Relaxed structures: NbMoSi2C4

The Si and Mo atoms of NbMoSi2C4 were arranged in different patterns on the sites that they share. All patterns used one cell of 16 atoms with 6 of these sites, and the atoms and the lattice relaxed.

NbMoSi2C4 (P3m1), P3m1 order with 40% unlike pairs, relaxed in r2SCAN (VASP):
{"group": "P3m1", "cell": {"a": 3.161, "c": 11.079}, "sites": [["C", "1a", 0, 0, 0.013], ["C", "1a", 0, 0, 0.5113], ["C", "1b", "1/3", "2/3", 0.7366], ["C", "1c", "2/3", "1/3", 0.2341], ["Mo", "1a", 0, 0, 0.8189], ["Nb", "1a", 0, 0, 0.3149], ["Si", "1b", "1/3", "2/3", 0.5604], ["Si", "1c", "2/3", "1/3", 0.0587]]}

NbMoSi2C4 (P3m1), P3m1 order with 40% unlike pairs, relaxed in PBEsol (GPAW):
{"group": "P3m1", "cell": {"a": 3.142, "c": 11.067}, "sites": [["C", "1a", 0, 0, 0.0117], ["C", "1a", 0, 0, 0.5099], ["C", "1b", "1/3", "2/3", 0.7368], ["C", "1c", "2/3", "1/3", 0.2344], ["Mo", "1a", 0, 0, 0.8203], ["Nb", "1a", 0, 0, 0.3159], ["Si", "1b", "1/3", "2/3", 0.5605], ["Si", "1c", "2/3", "1/3", 0.0585]]}

NbMoSi2C4 (P3m1), P3m1 order with 30% unlike pairs, relaxed in PBEsol (GPAW):
{"group": "P3m1", "cell": {"a": 3.141, "c": 22.04}, "sites": [["C", "1a", 0, 0, 0.3796], ["C", "1a", 0, 0, 0.8817], ["C", "1b", "1/3", "2/3", 0.0156], ["C", "1b", "1/3", "2/3", 0.2421], ["C", "1b", "1/3", "2/3", 0.4915], ["C", "1b", "1/3", "2/3", 0.7424], ["C", "1c", "2/3", "1/3", 0.1282], ["C", "1c", "2/3", "1/3", 0.6296], ["Mo", "1a", 0, 0, 0.9707], ["Mo", "1b", "1/3", "2/3", 0.5877], ["Nb", "1b", "1/3", "2/3", 0.339], ["Nb", "1b", "1/3", "2/3", 0.8411], ["Si", "1a", 0, 0, 0.4682], ["Si", "1b", "1/3", "2/3", 0.101], ["Si", "1c", "2/3", "1/3", 0.2152], ["Si", "1c", "2/3", "1/3", 0.7184]]}

NbMoSi2C4 (P3m1), P3m1 order with 20% unlike pairs, relaxed in r2SCAN (VASP):
{"group": "P3m1", "cell": {"a": 3.174, "c": 21.88}, "sites": [["C", "1a", 0, 0, 0.3837], ["C", "1a", 0, 0, 0.8827], ["C", "1b", "1/3", "2/3", 0.0169], ["C", "1b", "1/3", "2/3", 0.244], ["C", "1b", "1/3", "2/3", 0.4964], ["C", "1b", "1/3", "2/3", 0.746], ["C", "1c", "2/3", "1/3", 0.1299], ["C", "1c", "2/3", "1/3", 0.6105], ["Mo", "1a", 0, 0, 0.9724], ["Mo", "1c", "2/3", "1/3", 0.7085], ["Nb", "1b", "1/3", "2/3", 0.3426], ["Nb", "1b", "1/3", "2/3", 0.8428], ["Si", "1a", 0, 0, 0.4698], ["Si", "1b", "1/3", "2/3", 0.1029], ["Si", "1b", "1/3", "2/3", 0.5851], ["Si", "1c", "2/3", "1/3", 0.2177]]}

NbMoSi2C4 (P3m1), P3m1 order with 20% unlike pairs, relaxed in PBEsol (GPAW):
{"group": "P3m1", "cell": {"a": 3.159, "c": 21.808}, "sites": [["C", "1a", 0, 0, 0.3835], ["C", "1a", 0, 0, 0.8818], ["C", "1b", "1/3", "2/3", 0.016], ["C", "1b", "1/3", "2/3", 0.2444], ["C", "1b", "1/3", "2/3", 0.4969], ["C", "1b", "1/3", "2/3", 0.7466], ["C", "1c", "2/3", "1/3", 0.1295], ["C", "1c", "2/3", "1/3", 0.6117], ["Mo", "1a", 0, 0, 0.9714], ["Mo", "1c", "2/3", "1/3", 0.7087], ["Nb", "1b", "1/3", "2/3", 0.3423], ["Nb", "1b", "1/3", "2/3", 0.8429], ["Si", "1a", 0, 0, 0.4702], ["Si", "1b", "1/3", "2/3", 0.1024], ["Si", "1b", "1/3", "2/3", 0.5859], ["Si", "1c", "2/3", "1/3", 0.2177]]}

NbMoSi2C4 (P3m1), P3m1 order with 10% unlike pairs, unstable to distortion according to a learned potential, relaxed in r2SCAN (VASP):
{"group": "P3m1", "cell": {"a": 3.17, "c": 21.883}, "sites": [["C", "1a", 0, 0, 0.0082], ["C", "1a", 0, 0, 0.2366], ["C", "1a", 0, 0, 0.4873], ["C", "1a", 0, 0, 0.759], ["C", "1b", "1/3", "2/3", 0.1223], ["C", "1b", "1/3", "2/3", 0.6261], ["C", "1c", "2/3", "1/3", 0.3758], ["C", "1c", "2/3", "1/3", 0.8952], ["Mo", "1a", 0, 0, 0.5862], ["Mo", "1b", "1/3", "2/3", 0.7166], ["Nb", "1a", 0, 0, 0.3356], ["Nb", "1a", 0, 0, 0.8519], ["Si", "1a", 0, 0, 0.0955], ["Si", "1b", "1/3", "2/3", 0.2102], ["Si", "1c", "2/3", "1/3", 0.4649], ["Si", "1c", "2/3", "1/3", 0.9807]]}

NbMoSi2C4 (P3m1), P3m1 order with 10% unlike pairs, unstable to distortion according to a learned potential, relaxed in PBEsol (GPAW):
{"group": "P3m1", "cell": {"a": 3.156, "c": 21.813}, "sites": [["C", "1a", 0, 0, 0.0079], ["C", "1a", 0, 0, 0.2375], ["C", "1a", 0, 0, 0.4884], ["C", "1a", 0, 0, 0.7582], ["C", "1b", "1/3", "2/3", 0.1226], ["C", "1b", "1/3", "2/3", 0.6258], ["C", "1c", "2/3", "1/3", 0.3762], ["C", "1c", "2/3", "1/3", 0.8942], ["Mo", "1a", 0, 0, 0.5862], ["Mo", "1b", "1/3", "2/3", 0.7159], ["Nb", "1a", 0, 0, 0.3358], ["Nb", "1a", 0, 0, 0.8508], ["Si", "1a", 0, 0, 0.0956], ["Si", "1b", "1/3", "2/3", 0.2109], ["Si", "1c", "2/3", "1/3", 0.4656], ["Si", "1c", "2/3", "1/3", 0.9802]]}
